Relaxed structures: RhNiAl2

In RhNiAl2, every Ni atom was replaced by Cu, Ir or Pt. Each began in the structure of RhNiAl2, and the atoms and the lattice relaxed within its symmetry.

RhNiAl2 (P4/mmm), relaxed in PBE (GPAW):
{"group": "P4/mmm", "cell": {"a": 2.971, "c": 5.863}, "sites": [["Al", "2g", 0, 0, 0.2609], ["Ni", "1d", 0.5, 0.5, 0.5], ["Rh", "1c", 0.5, 0.5, 0]]}

RhIrAl2 (P4/mmm), held on the lattice of RhNiAl2, relaxed in r2SCAN (our DFT code):
{"group": "P4/mmm", "cell": {"a": 2.935, "c": 5.813}, "sites": [["Al", "2g", 0, 0, 0.2465], ["Ir", "1d", 0.5, 0.5, 0.5], ["Rh", "1c", 0.5, 0.5, 0]]}

RhIrAl2 (P4/mmm), held on the lattice of RhNiAl2, relaxed in LDA (SIESTA):
{"group": "P4/mmm", "cell": {"a": 2.904, "c": 5.772}, "sites": [["Al", "2g", 0, 0, 0.246], ["Ir", "1d", 0.5, 0.5, 0.5], ["Rh", "1c", 0.5, 0.5, 0]]}
